Relaxed structures: Cd5STe4

In Cd5STe4, a fraction x of the S atoms was replaced by Se. Every composition used one cell of 20 atoms with 2 of these sites, and the atoms and the lattice relaxed.

Cd5STe4 (Cm), relaxed in PBEsol (GPAW):
{"group": "Cm", "cell": {"a": 7.76, "b": 4.492, "c": 18.479, "beta": 97.99}, "sites": [["Cd", "2a", 0.0051, 0, 0.0149], ["Cd", "2a", 0.1024, 0.5, 0.8075], ["Cd", "2a", 0.2003, 0, 0.6002], ["Cd", "2a", 0.2978, 0.5, 0.393], ["Cd", "2a", 0.3951, 0, 0.1854], ["S", "2a", 0.0508, 0, 0.1526], ["Te", "2a", 0.1533, 0.5, 0.9598], ["Te", "2a", 0.2506, 0, 0.7526], ["Te", "2a", 0.3485, 0.5, 0.5454], ["Te", "2a", 0.4461, 0, 0.3385]]}

Cd10SeSTe8 (Pm), relaxed in PBEsol (GPAW):
{"group": "Pm", "cell": {"a": 7.793, "b": 4.51, "c": 18.534, "beta": 97.99}, "sites": [["Cd", "1a", 0.0033, 0, 0.0097], ["Cd", "1a", 0.2013, 0, 0.5992], ["Cd", "1a", 0.4053, 0, 0.1876], ["Cd", "1a", 0.6009, 0, 0.8068], ["Cd", "1a", 0.7991, 0, 0.396], ["Cd", "1b", 0.1028, 0.5, 0.8053], ["Cd", "1b", 0.2975, 0.5, 0.3925], ["Cd", "1b", 0.5048, 0.5, 0.0142], ["Cd", "1b", 0.6992, 0.5, 0.6011], ["Cd", "1b", 0.8866, 0.5, 0.1882], ["S", "1b", 0.5501, 0.5, 0.152], ["Se", "1a", 0.0515, 0, 0.1528], ["Te", "1a", 0.2507, 0, 0.7512], ["Te", "1a", 0.4489, 0, 0.3401], ["Te", "1a", 0.6508, 0, 0.9589], ["Te", "1a", 0.8487, 0, 0.5477], ["Te", "1b", 0.1545, 0.5, 0.9573], ["Te", "1b", 0.3489, 0.5, 0.5449], ["Te", "1b", 0.7502, 0.5, 0.7532], ["Te", "1b", 0.945, 0.5, 0.3412]]}

Cd5SeTe4 (Cm), relaxed in PBEsol (GPAW):
{"group": "Cm", "cell": {"a": 7.824, "b": 4.529, "c": 18.603, "beta": 98.0}, "sites": [["Cd", "2a", 0.0031, 0, 0.0089], ["Cd", "2a", 0.1015, 0.5, 0.8046], ["Cd", "2a", 0.2002, 0, 0.6001], ["Cd", "2a", 0.2986, 0.5, 0.3957], ["Cd", "2a", 0.397, 0, 0.1907], ["Se", "2a", 0.0506, 0, 0.1519], ["Te", "2a", 0.1521, 0.5, 0.9562], ["Te", "2a", 0.2504, 0, 0.7517], ["Te", "2a", 0.349, 0.5, 0.5473], ["Te", "2a", 0.4475, 0, 0.3429]]}
